Relaxed structures: YTaO4

In YTaO4, a fraction x of the Ta atoms was replaced by Nb. Every composition used one cell of 12 atoms with 2 of these sites, and the atoms and the lattice relaxed.

YNbO4 (Cmmm), relaxed in PBE (GPAW):
{"group": "Cmmm", "cell": {"a": 6.931, "b": 7.163, "c": 3.236}, "sites": [["Nb", "2b", 0, 0.5, 0], ["O", "4g", 0.219, 0, 0], ["O", "4j", 0, 0.3222, 0.5], ["Y", "2d", 0, 0, 0.5]]}
